Tetragonal CdSnGe2O4 from first principles

CdSnGe2O4 was modelled from MgSnGe2O4 (Cm; itself made from SnO by substitution) by replacing Mg by Cd.

VASP relaxed the cell in rev-vdW-DF2, with PBE PAW potentials (O, Ge_d, Cd, Sn_d), a 520 eV cutoff, Gaussian smearing of 0.02 eV. That geometry also served for the hybrid HSE06 (VASP) and r2SCAN+rVV10 (VASP).

Computing times, on virtual CPUs of a shared server
Method | k-points | One run
rev-vdW-DF2 (VASP) | 7×7×7 | 3.3 min on 8 CPUs
r2SCAN+rVV10 (VASP) | 7×7×7 | 13 min on 2 CPUs
HSE06 (VASP) | 4×4×4 | 6.4 min on 6 CPUs
One run is the wall time to compute the 8-atom cell from scratch, at fixed geometry with those k-points, plus any analysis of its bands, orbitals and charges, which differs between methods.

A machine-learned potential finds that this structure, once disturbed, distorts and gains at least 49 meV per atom.

data_CdSnGe2O4
_symmetry_space_group_name_H-M 'I4mm'
_symmetry_Int_Tables_number 107
_cell_length_a 3.716
_cell_length_b 3.716
_cell_length_c 18.245
_cell_angle_alpha 90
_cell_angle_beta 90
_cell_angle_gamma 90
loop_
_atom_site_label
_atom_site_fract_x
_atom_site_fract_y
_atom_site_fract_z
O1 0 0.5 0.1216
O2 0 0.5 0.3649
Cd1 0 0 0.4336
Ge1 0 0 0.5765
Ge2 0 0 0.8193
Sn1 0 0 0.1976

Cd has 1 Ge at 2.61 and 4 O at 2.24 Å; Sn has 4 O at 2.32 Å.

At 0 K, local-orbital LDA in the program CP2K finds no imaginary vibration at the zone centre.

Band gap (eV): rev-vdW-DF2 gives 0.25, HSE06 gives 0.72, r2SCAN+rVV10 gives 0.33
Formation energy (eV/atom): rev-vdW-DF2 gives −1.200
Volume per atom (Å³): rev-vdW-DF2 gives 15.74